Relaxed structures: V2O5

Films of V2O5 with (010) faces were cut to different thicknesses. Each has the bulk's composition, and bare surfaces. The in-plane lattice was held at the bulk's, and all atoms relaxed.

V2O5 (Pmmn), relaxed in LDA (Quantum ESPRESSO):
{"group": "Pmmn", "origin": 2, "cell": {"a": 3.521, "b": 11.615, "c": 3.945}, "sites": [["O", "2a", 0.25, 0.25, 0.0116], ["O", "4e", 0.25, 0.1013, 0.5052], ["O", "4e", 0.25, 0.5679, 0.9961], ["V", "4e", 0.25, 0.1019, 0.1029]]}

The (010) surface of V2O5 (Pmmn), 5.8 Å film, relaxed in LDA (Quantum ESPRESSO):
7
Lattice="3.9468 0 0 0 3.5203 0 0 0 17.2324" pbc="T T F"
O 0.034 0 6.448
O 1.964 1.76 6.742
V 0.369 1.76 6.894
O 0.138 1.76 8.616
V 0.369 1.76 10.338
O 1.964 1.76 10.491
O 0.034 0 10.784

The (010) surface of V2O5 (Pmmn), 11.6 Å film, relaxed in LDA (Quantum ESPRESSO):
14
Lattice="3.9468 0 0 0 3.5203 0 0 0 23.046" pbc="T T F"
O 3.828 0 6.472
O 1.82 1.76 6.702
V 0.228 1.76 6.892
O 0.025 1.76 8.618
V 0.4 1.76 10.336
O 1.987 1.76 10.33
O 0.015 0 10.746
O 3.932 1.76 12.3
O 1.96 0 12.716
V 3.547 0 12.71
O 3.922 0 14.428
V 3.719 0 16.154
O 2.127 0 16.344
O 0.118 1.76 16.574

The (010) surface of V2O5 (Pmmn), 17.4 Å film, relaxed in LDA (Quantum ESPRESSO):
21
Lattice="3.9468 0 0 0 3.5203 0 0 0 28.8595" pbc="T T F"
O 3.881 0 6.471
O 1.872 1.76 6.704
V 0.279 1.76 6.892
O 0.076 1.76 8.617
V 0.447 1.76 10.336
O 2.035 1.76 10.33
O 0.062 0 10.742
O 0.032 1.76 12.308
O 2.002 0 12.703
V 3.589 0 12.709
O 0.005 0 14.43
O 2.002 0 16.157
V 3.589 0 16.151
O 0.032 1.76 16.551
O 0.062 0 18.118
V 0.447 1.76 18.524
O 2.035 1.76 18.529
O 0.076 1.76 20.242
V 0.279 1.76 21.968
O 1.872 1.76 22.155
O 3.881 0 22.389
